Tetragonal SrRhPdP2 from first principles

The starting structure is a calculated one from the Alexandria database (agm005022730).

We optimised the atoms and lattice with plane-wave r2SCAN in our DFT code, keeping the symmetry. We then ran the hybrid HSE06 (our DFT code) on the result. For comparison we relaxed it with PBEsol (our DFT code) and the machine-learned potential MACE-MPA-0.

Computing times, on virtual CPUs of a shared AMD EPYC server
Method | k-points | One run
r2SCAN (our DFT code) | 10×10×10 | 73 s on 1 CPU
r2SCAN (VASP) | 10×10×10 | not given
PBEsol (our DFT code) | 10×10×10 | 40 s on 1 CPU
OFR2 (VASP) | 10×10×10 | not given
r2SCAN+rVV10 (our DFT code) | 10×10×10 | 35 s on 1 CPU
HSE06 (our DFT code) | 10×10×10 | 30 s on 16 CPUs
MACE-MPA-0 | n/a | under 1 s on 1 CPU
One run is the wall time to compute the 5-atom cell from scratch, at fixed geometry with those k-points, plus any analysis of its bands, orbitals and charges, which differs between methods.

The formation energy's elemental references include orthorhombic P. HSE06 tends to make a metal's bands too wide and its moments too large, so a GGA is often nearer to measurement. The density of states is a broadened average over interpolated bands, and can be 20% or more from the value at the Fermi level itself.

data_SrRhPdP2
_symmetry_space_group_name_H-M 'I-4m2'
_symmetry_Int_Tables_number 119
_cell_length_a 4.174
_cell_length_b 4.174
_cell_length_c 9.79
_cell_angle_alpha 90
_cell_angle_beta 90
_cell_angle_gamma 90
loop_
_atom_site_label
_atom_site_fract_x
_atom_site_fract_y
_atom_site_fract_z
P1 0 0 0.3842
Sr1 0 0 0
Rh1 0.5 0 0.25
Pd1 0 0.5 0.25

Property | Method and value
Formation energy (eV/atom) | r2SCAN gives −0.900, PBEsol gives −0.890, MACE-MPA-0 gives −0.832
Volume per atom (Å³) | r2SCAN gives 17.06, PBEsol gives 16.60, MACE-MPA-0 gives 17.42
Bulk modulus (GPa) | PBEsol gives 123, MACE-MPA-0 gives 100
Density of states at E_F (states/eV per atom) | r2SCAN gives 0.60, HSE06 gives 0.40, PBEsol gives 0.63
Shear modulus (GPa) | PBEsol gives 32, MACE-MPA-0 gives 37
Debye temperature from elasticity (K) | PBEsol gives 277, MACE-MPA-0 gives 301
Highest phonon at Γ (cm⁻¹) | PBEsol gives 333, MACE-MPA-0 gives 297

It has no band gap in r2SCAN. It has none in HSE06 either.

At 0 K, PBEsol finds no imaginary vibration at the zone centre.